Relaxed structures: Co3PdNi3

One point defect at a time was put into Co3PdNi3: Ni-on-Co antisite (site 1 of 3); Ni vacancy (next to 8 Co and 4 Ni). The perfect cell has 35 atoms. Its lattice was held, and the atoms relaxed.

Co3PdNi3 (I4mm), spin-polarized, relaxed in PBEsol:
{"group": "I4mm", "cell": {"a": 2.517, "c": 24.464}, "sites": [["Co", "2a", 0, 0, 0.4265], ["Co", "2a", 0, 0, 0.7209], ["Co", "2a", 0, 0, 0.8599], ["Ni", "2a", 0, 0, 0.2898], ["Ni", "2a", 0, 0, 0.5643], ["Ni", "2a", 0, 0, 0.9956], ["Pd", "2a", 0, 0, 0.1431]]}

A neutral Ni-on-Co antisite (site 1 of 3) in Co3PdNi3 (I4mm), 35-atom cell, spin-polarized, relaxed in PBEsol:
{"group": "I4", "cell": {"a": 5.629, "c": 24.464}, "sites": [["Co", "2a", 0, 0, 0.5209], ["Co", "2a", 0, 0, 0.6597], ["Co", "8c", 0.0997, 0.2995, 0.0209], ["Co", "8c", 0.0999, 0.2987, 0.7264], ["Co", "8c", 0.1001, 0.3007, 0.1598], ["Ni", "2a", 0, 0, 0.0899], ["Ni", "2a", 0, 0, 0.227], ["Ni", "2a", 0, 0, 0.3643], ["Ni", "2a", 0, 0, 0.7956], ["Ni", "8c", 0.0994, 0.3003, 0.5897], ["Ni", "8c", 0.0997, 0.3002, 0.8643], ["Ni", "8c", 0.1001, 0.3009, 0.2957], ["Pd", "2a", 0, 0, 0.943], ["Pd", "8c", 0.1001, 0.3, 0.443]]}

A neutral Ni-on-Co antisite (site 1 of 3) in Co3PdNi3 (I4mm), 35-atom cell, spin-polarized, relaxed in r2SCAN:
{"group": "I4", "cell": {"a": 5.663, "c": 24.74}, "sites": [["Co", "2a", 0, 0, 0.0599], ["Co", "2a", 0, 0, 0.9207], ["Co", "8c", 0.0997, 0.2999, 0.4207], ["Co", "8c", 0.1002, 0.3006, 0.127], ["Co", "8c", 0.1005, 0.3005, 0.5599], ["Ni", "2a", 0, 0, 0.1957], ["Ni", "2a", 0, 0, 0.4907], ["Ni", "2a", 0, 0, 0.6276], ["Ni", "2a", 0, 0, 0.7637], ["Ni", "8c", 0.0992, 0.3003, 0.2636], ["Ni", "8c", 0.0997, 0.3002, 0.9904], ["Ni", "8c", 0.1005, 0.3006, 0.696], ["Pd", "2a", 0, 0, 0.3422], ["Pd", "8c", 0.1001, 0.3, 0.8422]]}

A neutral Ni vacancy (next to 8 Co and 4 Ni) in Co3PdNi3 (I4mm), 35-atom cell, spin-polarized, relaxed in PBEsol:
{"group": "I4", "cell": {"a": 5.629, "c": 24.464}, "sites": [["Co", "2a", 0, 0, 0.2256], ["Co", "2a", 0, 0, 0.5212], ["Co", "2a", 0, 0, 0.6596], ["Co", "8c", 0.098, 0.2894, 0.0234], ["Co", "8c", 0.0983, 0.3023, 0.7252], ["Co", "8c", 0.0993, 0.2945, 0.1576], ["Ni", "2a", 0, 0, 0.3646], ["Ni", "2a", 0, 0, 0.795], ["Ni", "8c", 0.0917, 0.2993, 0.5896], ["Ni", "8c", 0.1007, 0.3001, 0.8647], ["Ni", "8c", 0.1008, 0.2998, 0.2952], ["Pd", "2a", 0, 0, 0.9435], ["Pd", "8c", 0.0988, 0.3005, 0.4444]]}

A neutral Ni vacancy (next to 8 Co and 4 Ni) in Co3PdNi3 (I4mm), 35-atom cell, spin-polarized, relaxed in r2SCAN:
{"group": "I4", "cell": {"a": 5.663, "c": 24.74}, "sites": [["Co", "2a", 0, 0, 0.0592], ["Co", "2a", 0, 0, 0.6271], ["Co", "2a", 0, 0, 0.9209], ["Co", "8c", 0.0982, 0.2942, 0.4231], ["Co", "8c", 0.0987, 0.3018, 0.126], ["Co", "8c", 0.0987, 0.2933, 0.5576], ["Ni", "2a", 0, 0, 0.1956], ["Ni", "2a", 0, 0, 0.7645], ["Ni", "8c", 0.0942, 0.2993, 0.99], ["Ni", "8c", 0.1002, 0.3003, 0.2641], ["Ni", "8c", 0.1008, 0.3003, 0.6957], ["Pd", "2a", 0, 0, 0.3431], ["Pd", "8c", 0.0998, 0.3006, 0.8434]]}
